Crystal record: Zn8InGa3Mg4 (P-1)

Zn8InGa3Mg4 was derived from Zn2GaAl (C2/m) by replacing Al by Mg, then replacing 25% of the Ga by In in an ordered pattern.

r2SCAN: meta-GGA DFT (our DFT code), gave the structure
HSE06: hybrid DFT (our DFT code), relaxed for itself

Computing times, on virtual CPUs of a shared AMD EPYC server
Method | k-points | One run
r2SCAN (our DFT code) | 7×8×6 | 2.8 min on 4 CPUs
r2SCAN (VASP) | 7×8×6 | not given
r2SCAN+D3(BJ) (our DFT code) | 7×8×6 | 2.1 min on 2 CPUs
HSE06 (our DFT code) | 7×8×6 | 2 min on 16 CPUs
HISS (our DFT code) | 7×8×6 | 2.2 min on 16 CPUs
One run is the wall time to compute the 16-atom cell from scratch, at fixed geometry with those k-points, plus any analysis of its bands, orbitals and charges, which differs between methods.

HSE06 tends to make a metal's bands too wide and its moments too large, so a GGA is often nearer to measurement. The density of states is a broadened average over interpolated bands, and can be 20% or more from the value at the Fermi level itself. The k-mesh alone changes the proportions of a cell here by 2.4%, so axial ratios and single lattice constants are uncertain by about that much. The k-mesh alone can make changes of about 3% in the density of states, so its trend here is hardly resolved.

The crystal is triclinic (P-1). Its primitive cell in POSCAR format:
Zn8InGa3Mg4
1.0
-4.0807 0.3456 4.8877
-3.0965 -5.7359 0.0236
5.5803 0.0859 4.8712
Mg Zn In Ga
4 8 1 3
Direct
0.6099 0.2469 0.8725
0.8747 0.7442 0.619
0.1253 0.2558 0.381
0.3901 0.7531 0.1275
0.5505 0.1465 0.1992
0.8209 0.5936 0.9195
0.0611 0.1196 0.6778
0.3189 0.6236 0.439
0.6811 0.3764 0.561
0.9389 0.8804 0.3222
0.1791 0.4064 0.0805
0.4495 0.8535 0.8008
0 0 0
0.2474 0.4934 0.7514
0.5 0 0.5
0.7526 0.5066 0.2486

Method | Formation energy (eV/atom) | Volume per atom (Å³) | Density of states within 0.4 eV of E_F (states/eV per atom)
r2SCAN | 0.019 | 17.15 | 0.31
HSE06 | −0.001 | 17.84 | 0.30

It has no band gap in r2SCAN. It has none in HSE06 or HISS either.

At 0 K, the machine-learned potential PET-OMAD-S finds a vibration that is very soft or unstable. Its r2SCAN energy of mixing from Zn2GaMg and Zn2InMg in the C2/m structure is +7 meV/atom.